Relaxed structures: ZrNi2Cu

In ZrNi2Cu, every Zr atom was replaced by Ti, Hf or Ta. Each began in the structure of ZrNi2Cu, and the atoms and the lattice relaxed within its symmetry.

ZrNi2Cu (I-4m2), relaxed in PBEsol (our DFT code):
{"group": "I-4m2", "cell": {"a": 3.643, "c": 7.853}, "sites": [["Cu", "2c", 0, 0.5, 0.25], ["Ni", "2b", 0, 0, 0.5], ["Ni", "2d", 0, 0.5, 0.75], ["Zr", "2a", 0, 0, 0]]}

ZrNi2Cu (I-4m2), relaxed in LDA (VASP):
{"group": "I-4m2", "cell": {"a": 3.608, "c": 7.787}, "sites": [["Cu", "2c", 0, 0.5, 0.25], ["Ni", "2b", 0, 0, 0.5], ["Ni", "2d", 0, 0.5, 0.75], ["Zr", "2a", 0, 0, 0]]}

ZrNi2Cu (I-4m2), relaxed in r2SCAN+rVV10 (our DFT code):
{"group": "I-4m2", "cell": {"a": 3.651, "c": 7.868}, "sites": [["Cu", "2c", 0, 0.5, 0.25], ["Ni", "2b", 0, 0, 0.5], ["Ni", "2d", 0, 0.5, 0.75], ["Zr", "2a", 0, 0, 0]]}

TiNi2Cu (I-4m2), relaxed in PBEsol (our DFT code):
{"group": "I-4m2", "cell": {"a": 3.505, "c": 7.557}, "sites": [["Cu", "2c", 0, 0.5, 0.25], ["Ni", "2b", 0, 0, 0.5], ["Ni", "2d", 0, 0.5, 0.75], ["Ti", "2a", 0, 0, 0]]}

TiNi2Cu (I-4m2), relaxed in LDA (VASP):
{"group": "I-4m2", "cell": {"a": 3.468, "c": 7.493}, "sites": [["Cu", "2c", 0, 0.5, 0.25], ["Ni", "2b", 0, 0, 0.5], ["Ni", "2d", 0, 0.5, 0.75], ["Ti", "2a", 0, 0, 0]]}

TiNi2Cu (I-4m2), relaxed in r2SCAN+rVV10 (our DFT code):
{"group": "I-4m2", "cell": {"a": 3.506, "c": 7.573}, "sites": [["Cu", "2c", 0, 0.5, 0.25], ["Ni", "2b", 0, 0, 0.5], ["Ni", "2d", 0, 0.5, 0.75], ["Ti", "2a", 0, 0, 0]]}

HfNi2Cu (I-4m2), relaxed in PBEsol (our DFT code):
{"group": "I-4m2", "cell": {"a": 3.621, "c": 7.831}, "sites": [["Cu", "2c", 0, 0.5, 0.25], ["Hf", "2a", 0, 0, 0], ["Ni", "2b", 0, 0, 0.5], ["Ni", "2d", 0, 0.5, 0.75]]}

HfNi2Cu (I-4m2), relaxed in LDA (VASP):
{"group": "I-4m2", "cell": {"a": 3.579, "c": 7.754}, "sites": [["Cu", "2c", 0, 0.5, 0.25], ["Hf", "2a", 0, 0, 0], ["Ni", "2b", 0, 0, 0.5], ["Ni", "2d", 0, 0.5, 0.75]]}

HfNi2Cu (I-4m2), relaxed in r2SCAN+rVV10 (our DFT code):
{"group": "I-4m2", "cell": {"a": 3.623, "c": 7.837}, "sites": [["Cu", "2c", 0, 0.5, 0.25], ["Hf", "2a", 0, 0, 0], ["Ni", "2b", 0, 0, 0.5], ["Ni", "2d", 0, 0.5, 0.75]]}

TaNi2Cu (I-4m2), relaxed in PBEsol (our DFT code):
{"group": "I-4m2", "cell": {"a": 3.594, "c": 7.591}, "sites": [["Cu", "2c", 0, 0.5, 0.25], ["Ni", "2b", 0, 0, 0.5], ["Ni", "2d", 0, 0.5, 0.75], ["Ta", "2a", 0, 0, 0]]}

TaNi2Cu (I-4m2), relaxed in LDA (VASP):
{"group": "I-4m2", "cell": {"a": 3.559, "c": 7.55}, "sites": [["Cu", "2c", 0, 0.5, 0.25], ["Ni", "2b", 0, 0, 0.5], ["Ni", "2d", 0, 0.5, 0.75], ["Ta", "2a", 0, 0, 0]]}

TaNi2Cu (I-4m2), relaxed in r2SCAN+rVV10 (our DFT code):
{"group": "I-4m2", "cell": {"a": 3.593, "c": 7.598}, "sites": [["Cu", "2c", 0, 0.5, 0.25], ["Ni", "2b", 0, 0, 0.5], ["Ni", "2d", 0, 0.5, 0.75], ["Ta", "2a", 0, 0, 0]]}

TaNi2Cu (I-4m2), held on the lattice of ZrNi2Cu, spin-polarized, relaxed in r2SCAN (our DFT code):
{"group": "I-4m2", "cell": {"a": 3.663, "c": 7.899}, "sites": [["Cu", "2c", 0, 0.5, 0.25], ["Ni", "2b", 0, 0, 0.5], ["Ni", "2d", 0, 0.5, 0.75], ["Ta", "2a", 0, 0, 0]]}

TaNi2Cu (I-4m2), held on the lattice of ZrNi2Cu, spin-polarized, relaxed in PBEsol (our DFT code):
{"group": "I-4m2", "cell": {"a": 3.643, "c": 7.853}, "sites": [["Cu", "2c", 0, 0.5, 0.25], ["Ni", "2b", 0, 0, 0.5], ["Ni", "2d", 0, 0.5, 0.75], ["Ta", "2a", 0, 0, 0]]}

TaNi2Cu (I-4m2), held on the lattice of ZrNi2Cu, spin-polarized, relaxed in LDA (VASP):
{"group": "I-4m2", "cell": {"a": 3.608, "c": 7.787}, "sites": [["Cu", "2c", 0, 0.5, 0.25], ["Ni", "2b", 0, 0, 0.5], ["Ni", "2d", 0, 0.5, 0.75], ["Ta", "2a", 0, 0, 0]]}

TaNi2Cu (I-4m2), held on the lattice of ZrNi2Cu, spin-polarized, relaxed in r2SCAN+rVV10 (our DFT code):
{"group": "I-4m2", "cell": {"a": 3.651, "c": 7.868}, "sites": [["Cu", "2c", 0, 0.5, 0.25], ["Ni", "2b", 0, 0, 0.5], ["Ni", "2d", 0, 0.5, 0.75], ["Ta", "2a", 0, 0, 0]]}
